Relaxed structures: InAlZnO4

In InAlZnO4, a fraction x of the In atoms was replaced by Sc. Every composition used one cell of 14 atoms with 2 of these sites, and the atoms and the lattice relaxed.

InAlZnO4 (Cm), relaxed in PBE (VASP):
{"group": "Cm", "cell": {"a": 5.705, "b": 3.295, "c": 8.859, "beta": 102.4}, "sites": [["Al", "2a", 0.2871, 0.5, 0.3613], ["In", "2a", 0.0045, 0, 0.0138], ["O", "2a", 0.1204, 0, 0.361], ["O", "2a", 0.2141, 0.5, 0.1423], ["O", "2a", 0.2952, 0, 0.8856], ["O", "2a", 0.3603, 0.5, 0.5808], ["Zn", "2a", 0.2185, 0, 0.6551]]}

ScAlZnO4 (R3m), relaxed in PBE (VASP):
{"group": "R3m", "cell": {"a": 3.25, "c": 25.572}, "sites": [["Al", "3a", 0, 0, 0.7858], ["O", "3a", 0, 0, 0.1181], ["O", "3a", 0, 0, 0.298], ["O", "3a", 0, 0, 0.712], ["O", "3a", 0, 0, 0.8601], ["Sc", "3a", 0, 0, 0.0057], ["Zn", "3a", 0, 0, 0.2207]]}
